Relaxed structures: YRh3P

Films of YRh3P with (100) faces were cut to different thicknesses. Each has the bulk's composition, and bare surfaces. Indices refer to the conventional cell of the ordered crystal (I4mm). The in-plane lattice was held at the bulk's, and all atoms relaxed.

The (100) surface of YRh3P (I4mm), 3.9 Å film, relaxed in r2SCAN:
10
Lattice="10.4018 0 0 0 3.9628 0 0 0 14.9691" pbc="T T F"
P 8.98 1.981 6.425
Rh 0.815 1.981 6.524
Rh 2.679 0 6.617
Rh 7.915 0 6.55
Y 5.179 1.981 6.785
Y 10.38 0 8.184
Rh 6.016 0 8.445
Rh 2.714 1.981 8.419
Rh 7.88 1.981 8.352
P 3.779 0 8.544

The (100) surface of YRh3P (I4mm), 3.9 Å film, relaxed in PBEsol:
10
Lattice="10.3351 0 0 0 3.9376 0 0 0 14.9691" pbc="T T F"
P 8.94 1.969 6.395
Rh 7.857 0 6.526
Rh 0.835 1.969 6.527
Rh 2.648 0 6.656
Y 5.124 1.969 6.793
Y 10.292 0 8.176
Rh 7.815 1.969 8.313
Rh 6.002 0 8.442
Rh 2.689 1.969 8.443
P 3.773 0 8.574

The (100) surface of YRh3P (I4mm), 5.9 Å film, relaxed in r2SCAN:
15
Lattice="10.4018 0 0 0 3.9628 0 0 0 16.9381" pbc="T T F"
Rh 0.807 1.981 6.393
Rh 8.011 0 6.549
P 9.027 1.981 6.471
Rh 2.507 0 6.661
Y 5.127 1.981 6.696
Y 0.104 0 8.469
P 3.819 0 8.469
Rh 6.059 0 8.469
Rh 2.666 1.981 8.469
Rh 7.895 1.981 8.469
Y 5.127 1.981 10.242
Rh 2.507 0 10.277
Rh 8.011 0 10.389
Rh 0.807 1.981 10.545
P 9.027 1.981 10.467

The (100) surface of YRh3P (I4mm), 5.9 Å film, relaxed in PBEsol:
15
Lattice="10.3351 0 0 0 3.9376 0 0 0 16.9381" pbc="T T F"
Rh 0.82 1.969 6.402
P 8.975 1.969 6.469
Rh 7.946 0 6.567
Rh 2.481 0 6.671
Y 5.103 1.969 6.706
Y 0.091 0 8.469
P 3.802 0 8.469
Rh 6.031 0 8.469
Rh 2.633 1.969 8.469
Rh 7.836 1.969 8.469
Y 5.103 1.969 10.232
Rh 2.481 0 10.267
Rh 7.946 0 10.371
Rh 0.82 1.969 10.536
P 8.975 1.969 10.469

The (100) surface of YRh3P (I4mm), 7.9 Å film, relaxed in r2SCAN:
20
Lattice="10.4018 0 0 0 3.9628 0 0 0 18.9072" pbc="T T F"
Rh 8.029 0 6.466
Rh 0.864 1.981 6.467
P 9.077 1.981 6.45
Rh 2.583 0 6.708
Y 4.988 1.981 6.672
Rh 6.034 0 8.288
Y 0.028 0 8.436
Rh 7.873 1.981 8.396
Rh 2.624 1.981 8.524
P 3.833 0 8.561
P 9.034 1.981 10.347
Rh 7.825 0 10.383
Rh 2.672 0 10.511
Y 5.229 1.981 10.471
Rh 0.833 1.981 10.619
Y 10.189 0 12.235
Rh 7.784 1.981 12.2
Rh 6.065 0 12.44
Rh 2.829 1.981 12.442
P 3.876 0 12.457

The (100) surface of YRh3P (I4mm), 7.9 Å film, relaxed in PBEsol:
20
Lattice="10.3351 0 0 0 3.9376 0 0 0 18.9072" pbc="T T F"
Rh 7.968 0 6.487
Rh 0.881 1.969 6.475
P 9.029 1.969 6.457
Rh 2.564 0 6.728
Y 4.957 1.969 6.689
Rh 6.002 0 8.303
Y 0.027 0 8.445
Rh 7.807 1.969 8.393
Rh 2.592 1.969 8.533
P 3.811 0 8.58
P 8.979 1.969 10.327
Rh 7.76 0 10.374
Rh 2.639 0 10.515
Y 5.194 1.969 10.463
Rh 0.835 1.969 10.605
Y 10.125 0 12.218
Rh 7.732 1.969 12.18
P 3.862 0 12.45
Rh 6.049 0 12.433
Rh 2.801 1.969 12.421
